LaZr3N4 (Pm-3m)

This crystal was built from YZr3N4 (Pm-3m) by replacing Y by La.

Our DFT code relaxed the cell in PBEsol, with our DFT code's soft PAW datasets, plane waves to 420 eV, Gaussian smearing of 0.1 eV. That geometry also served for the hybrid HSE06 (our DFT code) and the hybrid N12-SX (VASP). A copy was also relaxed with r2SCAN (our DFT code).

Computing times, on virtual CPUs of a shared AMD EPYC server
Method | k-points | One run
PBEsol (our DFT code) | 8×8×8 | 11 s on 1 CPU
r2SCAN (our DFT code) | 8×8×8 | 24 s on 1 CPU
N12-SX (VASP) | 8×8×8 | not given
HSE06 (our DFT code) | 7×7×7 | 26 s on 4 CPUs
One run is the wall time to compute the 8-atom cell from scratch, at fixed geometry with those k-points, plus any analysis of its bands, orbitals and charges, which differs between methods. N12-SX (VASP) takes its exact exchange from every second k-point along each axis.

HSE06 tends to make a metal's bands too wide and its moments too large, so a GGA is often nearer to measurement. N12-SX tends to make a metal's bands too wide and its moments too large, so a GGA is often nearer to measurement. N12-SX is a screened hybrid of the Minnesota family, on a nonseparable gradient form that was fitted to molecules and solids. The density of states is a broadened average over interpolated bands, and can be 20% or more from the value at the Fermi level itself.

Formation energy (eV/atom): PBEsol gives −1.559, r2SCAN gives −1.586
Volume per atom (Å³): PBEsol gives 13.29, r2SCAN gives 13.63
Bulk modulus (GPa): PBEsol gives 221
Density of states at E_F (states/eV per atom): PBEsol gives 0.33, HSE06 gives 0.24, r2SCAN gives 0.33, N12-SX gives 0.24
Shear modulus (GPa): PBEsol gives 128
Debye temperature from elasticity (K): PBEsol gives 585
Highest phonon at Γ (cm⁻¹): PBEsol gives 567

It has no band gap in PBEsol, and the states at the Fermi level are mainly Zr d and N p. It has none in N12-SX or HSE06 either.

At 0 K, PBEsol finds an imaginary vibration in a supercell of 216 atoms, which may only come from too few k-points, though PBEsol in the program VASP finds no imaginary vibration at the zone centre.

{"space_group": "Pm-3m (No. 221)", "abc_angstrom": [4.738, 4.738, 4.738], "angles": [90, 90, 90], "sites": [["N", "1b", 0.5, 0.5, 0.5], ["N", "3d", 0, 0, 0.5], ["La", "1a", 0, 0, 0], ["Zr", "3c", 0, 0.5, 0.5]]}